Ni4Cu5In3 (P3m1)

Ni4Cu5In3 was derived from Ag4Cu5Al3 (P3m1; itself made from Cu3Al by substitution) by replacing Ag by Ni, then replacing Al by In.

How was it computed?
Our DFT code relaxed the cell in r2SCAN, with our DFT code's soft PAW datasets, plane waves to 500 eV, Gaussian smearing of 0.1 eV. That geometry also served for the hybrid HSE03 (our DFT code). A copy was also relaxed with the hybrid HSE06 (our DFT code) and the machine-learned potential MACE-MPA-0.

Computing times, on virtual CPUs of a shared AMD EPYC server
Method | k-points | One run
r2SCAN (our DFT code) | 10×10×3 | 1.7 min on 1 CPU
r2SCAN (VASP) | 10×10×3 | not given
r2SCAN (our DFT code, second run) | 10×10×3 | 64 s on 1 CPU
HSE03 (our DFT code) | 10×10×3 | 78 s on 12 CPUs
HSE06 (our DFT code) | 10×10×3 | 1.8 min on 12 CPUs
MACE-MPA-0 | n/a | under 1 s on 1 CPU
One run is the wall time to compute the 12-atom cell from scratch, at fixed geometry with those k-points, plus any analysis of its bands, orbitals and charges, which differs between methods.

A machine-learned potential finds that this structure, once disturbed, distorts and gains at least 20 meV per atom. The properties listed below are for a state with no moment on Ni. HSE06 tends to make a metal's bands too wide and its moments too large, so a GGA is often nearer to measurement. HSE03 tends to make a metal's bands too wide and its moments too large, so a GGA is often nearer to measurement. HSE03 is the screened hybrid HSE with about the range that was first printed for it, which is shorter than HSE06's. The density of states is a broadened average over interpolated bands, and can be 20% or more from the value at the Fermi level itself.

Where are the atoms?
The crystal is trigonal (P3m1). Its primitive cell in extended XYZ format, in Å:
12
Lattice="4.2093 0 0 -2.1047 3.6454 0 0 0 10.3444" pbc="T T T"
In 0 0 0.003
In 2.105 1.215 3.484
In 0 2.43 6.857
Cu 0 2.43 1.721
Cu 0 0 2.594
Cu 2.105 1.215 6.044
Cu 2.105 1.215 8.623
Cu 0 2.43 9.456
Ni 2.105 1.215 0.881
Ni 0 0 5.173
Ni 0 2.43 4.302
Ni 0 0 7.756

What is known of its stability?
At 0 K, MACE-MPA-0 finds almost no stiffness against one strain.

What does the calculation predict?
Property | r2SCAN | HSE06 | MACE-MPA-0 | HSE03
Formation energy (eV/atom) | −0.002 | −0.041 | −0.007 | n/a
Volume per atom (Å³) | 13.23 | 13.47 | 13.75 | n/a
Density of states within 0.4 eV of E_F (states/eV per atom) | 0.48 | 0.33 | n/a | 0.35

It has no band gap in r2SCAN. It has none in HSE03 or HSE06 either.